Hf4TiSSe9 (P3m1)

Hf4TiSSe9 was derived from Hf4ZrSSe9 (P3m1; itself made from HfSe2 by substitution) by replacing Zr by Ti.

Our DFT code relaxed the cell in r2SCAN+D3(BJ), with our DFT code's soft PAW datasets, plane waves to 500 eV, Gaussian smearing of 0.1 eV. A copy was also relaxed with the hybrid HSE06+D3(BJ) (our DFT code) and rVV10 (our DFT code).

Computing times, on virtual CPUs of a shared AMD EPYC server
Method | k-points | One run
r2SCAN+D3(BJ) (our DFT code) | 10×10×1 | 69 s on 2 CPUs
r2SCAN+D3(BJ) (VASP) | 10×10×1 | not given
rVV10 (our DFT code) | 10×10×1 | 79 s on 1 CPU
r2SCAN+D3(BJ)-ATM (our DFT code) | 10×10×1 | 66 s on 2 CPUs
HSE06+D3(BJ) (our DFT code) | 10×10×1 | 1.8 min on 12 CPUs
sX-LDA (VASP) | 5×5×1 | not given
One run is the wall time to compute the 15-atom cell from scratch, at fixed geometry with those k-points, plus any analysis of its bands, orbitals and charges, which differs between methods.

The formation energy's elemental references include the S8 molecule. HSE06+D3(BJ) (our DFT code): In tests on layered crystals, this functional made a layer's own lattice about 1% too small, and put the layers about 3% too close.

Method | Band gap (eV) | Formation energy (eV/atom) | Volume per atom (Å³) | Harmonic-mean hole mass (m_e)
r2SCAN+D3(BJ) | 0.29 | −1.513 | 24.27 | n/a
HSE06+D3(BJ) | 0.59 | −1.492 | 22.76 | 0.38
rVV10 | 0.16 | −1.258 | 24.83 | n/a

The r2SCAN+D3(BJ) gap is so narrow that the bands may be crossed or inverted.

data_Hf4TiSSe9
_symmetry_space_group_name_H-M 'P3m1'
_symmetry_Int_Tables_number 156
_cell_length_a 3.704
_cell_length_b 3.704
_cell_length_c 30.648
_cell_angle_alpha 90
_cell_angle_beta 90
_cell_angle_gamma 120
loop_
_atom_site_label
_atom_site_fract_x
_atom_site_fract_y
_atom_site_fract_z
S1 0 0 0.7553
Se1 0 0 0.1472
Se2 0.6667 0.3333 0.0465
Se3 0 0 0.3508
Se4 0.6667 0.3333 0.2501
Se5 0 0 0.5545
Se6 0.6667 0.3333 0.4537
Se7 0.6667 0.3333 0.6574
Se8 0 0 0.9435
Se9 0.6667 0.3333 0.8442
Ti1 0.3333 0.6667 0.7951
Hf1 0.3333 0.6667 0.995
Hf2 0.3333 0.6667 0.1986
Hf3 0.3333 0.6667 0.4022
Hf4 0.3333 0.6667 0.6059